Orthorhombic AgAlSeTe from first principles

This crystal was built from KAlSeTe (Fmmm; itself made from NaAlTe2 by substitution) by replacing K by Ag.

VASP relaxed the cell in PBE, with PBE PAW potentials (Al, Se, Ag, Te), a 450 eV cutoff, Gaussian smearing of 0.1 eV. A copy was also relaxed with the machine-learned potential PET-MAD-S 1.6.

Computing times, on virtual CPUs of a shared server
Method | k-points | One run
PBE (VASP) | 7×7×7 | 3.5 min on 2 CPUs
PET-MAD-S 1.6 | n/a | under 1 s on 1 CPU
One run is the wall time to compute the 8-atom cell from scratch, at fixed geometry with those k-points, plus any analysis of its bands, orbitals and charges, which differs between methods.

The cell's proportions changed by 26% as it relaxed. A machine-learned potential finds that this structure, once disturbed, distorts and gains at least 141 meV per atom. The density of states is a broadened average over interpolated bands, and can be 20% or more from the value at the Fermi level itself.

The crystal is orthorhombic (Fmmm). Its primitive cell in POSCAR format:
AgAlSeTe
1.0
0 -4.978 6.2237
3.2069 -4.978 0
3.2069 0 6.2237
Al Ag Se Te
2 2 2 2
Direct
0.2605 0.7395 0.7395
0.7395 0.2605 0.2605
0.25 0.25 0.25
0.75 0.75 0.75
0.3172 0.3172 0.6828
0.6828 0.6828 0.3172
0.1716 0.8284 0.1716
0.8284 0.1716 0.8284

Property | Method and value
Formation energy (eV/atom) | PBE gives −0.327, PET-MAD-S 1.6 gives −0.426
Volume per atom (Å³) | PBE gives 24.84, PET-MAD-S 1.6 gives 24.53
Density of states at E_F (states/eV per atom) | PBE gives 0.01

It has no band gap in PBE.

At 0 K, PET-MAD-S 1.6 finds it unstable, with imaginary vibration at the zone centre (down to 52i cm⁻¹).